Relaxed structures: Ge

A uniaxial stress strained pure Ge along [11-20]. Positive strain is tensile. The atoms and the rest of the lattice relaxed, so that the only stress is the imposed one.

Ge (P63/mmc), +1% uniaxial strain along [11-20], relaxed in PBE (VASP):
{"group": "Cmcm", "cell": {"a": 4.097, "b": 7.012, "c": 6.679}, "sites": [["Ge", "8f", 0, 0.3327, 0.0624]]}

Ge (P63/mmc), +2% uniaxial strain along [11-20], relaxed in PBE (VASP):
{"group": "Cmcm", "cell": {"a": 4.137, "b": 6.996, "c": 6.674}, "sites": [["Ge", "8f", 0, 0.3321, 0.0622]]}

Ge (P63/mmc), +3% uniaxial strain along [11-20], relaxed in PBE (VASP):
{"group": "Cmcm", "cell": {"a": 4.178, "b": 6.978, "c": 6.668}, "sites": [["Ge", "8f", 0, 0.3315, 0.0619]]}

Ge (P63/mmc), +3% uniaxial strain along [11-20], other dimensions held, relaxed in PBE (VASP):
{"group": "Cmcm", "cell": {"a": 4.178, "b": 7.026, "c": 6.69}, "sites": [["Ge", "8f", 0, 0.3319, 0.0619]]}
